Relaxed structures: SiO2

A uniaxial stress strained SiO2 along [1-100]. Positive strain is tensile. The atoms and the rest of the lattice relaxed, so that the only stress is the imposed one.

SiO2 (P6222), -1.5% uniaxial strain along [1-100], relaxed in PBEsol (VASP):
{"group": "C222", "cell": {"a": 5.096, "b": 8.677, "c": 5.61}, "sites": [["O", "4g", 0, 0.2078, 0], ["O", "8l", 0.1888, 0.3969, 0.6673], ["Si", "2c", 0, 0.5, 0.5], ["Si", "4k", 0.25, 0.25, 0.8349]]}

SiO2 (P6222), -3% uniaxial strain along [1-100], relaxed in PBEsol (VASP):
{"group": "C222", "cell": {"a": 5.107, "b": 8.545, "c": 5.652}, "sites": [["O", "4g", 0, 0.2077, 0], ["O", "8l", 0.1897, 0.398, 0.6681], ["Si", "2c", 0, 0.5, 0.5], ["Si", "4k", 0.25, 0.25, 0.8364]]}

SiO2 (P6222), -4.5% uniaxial strain along [1-100], relaxed in PBEsol (VASP):
{"group": "C222", "cell": {"a": 5.118, "b": 8.413, "c": 5.692}, "sites": [["O", "4g", 0, 0.2077, 0], ["O", "8l", 0.1908, 0.3992, 0.6688], ["Si", "2c", 0, 0.5, 0.5], ["Si", "4k", 0.25, 0.25, 0.8378]]}

SiO2 (P6222), -4.5% uniaxial strain along [1-100], other dimensions held, relaxed in PBEsol (VASP):
{"group": "C222", "cell": {"a": 5.086, "b": 8.413, "c": 5.566}, "sites": [["O", "4g", 0, 0.2049, 0], ["O", "8l", 0.194, 0.4002, 0.6689], ["Si", "2c", 0, 0.5, 0.5], ["Si", "4k", 0.25, 0.25, 0.8376]]}
